Co4Cu (I4/m)

Co4Cu was built from Ir4Cu (I4/m) by replacing Ir by Co.

We optimised the atoms and lattice with plane-wave r2SCAN in VASP, keeping the symmetry. We then ran PBEsol+SOC (VASP) on the result. For comparison we relaxed it with PBEsol (GPAW) and the machine-learned potential MACE-MPA-0.

Computing times, on virtual CPUs of a shared Intel Xeon server
Method | k-points | One run
r2SCAN (VASP) | 11×11×11 | not given
r2SCAN (GPAW) | 11×11×11 | 9.9 min on 8 CPUs
PBEsol (GPAW) | 11×11×11 | 3.3 min on 8 CPUs
PBEsol+SOC (VASP) | 11×11×11 | not given
MVS (VASP) | 11×11×11 | not given
MACE-MPA-0 | n/a | under 1 s on 1 CPU
PBEsol+DMFT (w2dynamics) | 14×14×14 | not given
One run is the wall time to compute the 5-atom cell from scratch, at fixed geometry with those k-points, plus any analysis of its bands, orbitals and charges, which differs between methods. DMFT's k-points and times are for primitive cells, which can have fewer atoms, and one run covers its bands and all the iterations of its loop.

r2SCAN tends to overstate a metal's moments. The density of states is a broadened average over interpolated bands, and can be 20% or more from the value at the Fermi level itself. The spins were started parallel, and another order may lie lower.

Property | r2SCAN | PBEsol | PBEsol+SOC | MACE-MPA-0
Formation energy (eV/atom) | 0.066 | 0.089 | n/a | 0.092
Spin moment per atom (μB) | 1.47 | 1.29 | 1.30 | n/a
Volume per atom (Å³) | 10.92 | 10.66 | n/a | 11.15
Bulk modulus (GPa) | n/a | n/a | n/a | 178
Density of states at E_F (states/eV per atom) | 0.79 | 0.92 | 0.98 | n/a

It has no band gap in r2SCAN, and the states at the Fermi level are mainly Co d. Dynamical mean-field theory (PBEsol+DMFT in w2dynamics; U = 7.3 eV and J = 0.88 eV on Co d) describes the paramagnet at 600 K. Such results depend on U and J. The paramagnet is a metal whose quasiparticles are damped, so its mass enhancement is rough. It has a mass enhancement of 2.7 and unscreened d moments of up to 1.0 μB.

A sample of this composition has been made, with a cell that fits Fm-3m (Bachmaier and Motz, 2014).

At 0 K, MACE-MPA-0 finds no imaginary vibration in a supercell of 40 atoms. In r2SCAN it is unstable against its elements.

The crystal is tetragonal (I4/m). Its primitive cell in extended XYZ format, in Å:
5
Lattice="-2.7672 2.7672 1.7821 2.7672 -2.7672 1.7821 2.7672 2.7672 -1.7821" pbc="T T T"
Cu 0 0 0
Co 2.246 1.105 0
Co 0.521 1.663 1.782
Co 1.105 3.289 0
Co 1.663 -0.521 1.782